Relaxed structures: PtNi3

In PtNi3, one Ni atom in 24 was replaced by Na, Rh or Ta. All runs used one cell of 32 atoms, in which the atoms and the lattice relaxed.

Na substituting for Ni in PtNi3 (Pm-3m), 1 in 24, spin-polarized, relaxed in r2SCAN:
{"group": "P4/mmm", "cell": {"a": 7.293, "c": 7.265}, "sites": [["Na", "1a", 0, 0, 0], ["Ni", "1b", 0, 0, 0.5], ["Ni", "1c", 0.5, 0.5, 0], ["Ni", "1d", 0.5, 0.5, 0.5], ["Ni", "2e", 0, 0.5, 0.5], ["Ni", "2f", 0, 0.5, 0], ["Ni", "8s", 0, 0.2621, 0.2527], ["Ni", "8t", 0.2511, 0.5, 0.253], ["Pt", "4j", 0.2553, 0.2553, 0], ["Pt", "4k", 0.2487, 0.2487, 0.5]]}

Na substituting for Ni in PtNi3 (Pm-3m), 1 in 24, spin-polarized, relaxed in PBEsol:
{"group": "P4/mmm", "cell": {"a": 7.25, "c": 7.212}, "sites": [["Na", "1a", 0, 0, 0], ["Ni", "1b", 0, 0, 0.5], ["Ni", "1c", 0.5, 0.5, 0], ["Ni", "1d", 0.5, 0.5, 0.5], ["Ni", "2e", 0, 0.5, 0.5], ["Ni", "2f", 0, 0.5, 0], ["Ni", "8s", 0, 0.2608, 0.2527], ["Ni", "8t", 0.2513, 0.5, 0.2529], ["Pt", "4j", 0.2555, 0.2555, 0], ["Pt", "4k", 0.2488, 0.2488, 0.5]]}

Rh substituting for Ni in PtNi3 (Pm-3m), 1 in 24, spin-polarized, relaxed in r2SCAN:
{"group": "P4/mmm", "cell": {"a": 7.29, "c": 7.229}, "sites": [["Ni", "1b", 0, 0, 0.5], ["Ni", "1c", 0.5, 0.5, 0], ["Ni", "1d", 0.5, 0.5, 0.5], ["Ni", "2e", 0, 0.5, 0.5], ["Ni", "2f", 0, 0.5, 0], ["Ni", "8s", 0, 0.2525, 0.2498], ["Ni", "8t", 0.2506, 0.5, 0.2517], ["Pt", "4j", 0.2546, 0.2546, 0], ["Pt", "4k", 0.2493, 0.2493, 0.5], ["Rh", "1a", 0, 0, 0]]}

Rh substituting for Ni in PtNi3 (Pm-3m), 1 in 24, spin-polarized, relaxed in PBEsol:
{"group": "P4/mmm", "cell": {"a": 7.239, "c": 7.196}, "sites": [["Ni", "1b", 0, 0, 0.5], ["Ni", "1c", 0.5, 0.5, 0], ["Ni", "1d", 0.5, 0.5, 0.5], ["Ni", "2e", 0, 0.5, 0.5], ["Ni", "2f", 0, 0.5, 0], ["Ni", "8s", 0, 0.2521, 0.2503], ["Ni", "8t", 0.2505, 0.5, 0.2517], ["Pt", "4j", 0.2543, 0.2543, 0], ["Pt", "4k", 0.2496, 0.2496, 0.5], ["Rh", "1a", 0, 0, 0]]}

Ta substituting for Ni in PtNi3 (Pm-3m), 1 in 24, spin-polarized, relaxed in r2SCAN:
{"group": "P4/mmm", "cell": {"a": 7.289, "c": 7.28}, "sites": [["Ni", "1b", 0, 0, 0.5], ["Ni", "1c", 0.5, 0.5, 0], ["Ni", "1d", 0.5, 0.5, 0.5], ["Ni", "2e", 0, 0.5, 0.5], ["Ni", "2f", 0, 0.5, 0], ["Ni", "8s", 0, 0.2535, 0.2533], ["Ni", "8t", 0.2516, 0.5, 0.2514], ["Pt", "4j", 0.253, 0.253, 0], ["Pt", "4k", 0.2502, 0.2502, 0.5], ["Ta", "1a", 0, 0, 0]]}

Ta substituting for Ni in PtNi3 (Pm-3m), 1 in 24, spin-polarized, relaxed in PBEsol:
{"group": "P4/mmm", "cell": {"a": 7.247, "c": 7.221}, "sites": [["Ni", "1b", 0, 0, 0.5], ["Ni", "1c", 0.5, 0.5, 0], ["Ni", "1d", 0.5, 0.5, 0.5], ["Ni", "2e", 0, 0.5, 0.5], ["Ni", "2f", 0, 0.5, 0], ["Ni", "8s", 0, 0.2526, 0.253], ["Ni", "8t", 0.2511, 0.5, 0.2516], ["Pt", "4j", 0.2534, 0.2534, 0], ["Pt", "4k", 0.2503, 0.2503, 0.5], ["Ta", "1a", 0, 0, 0]]}
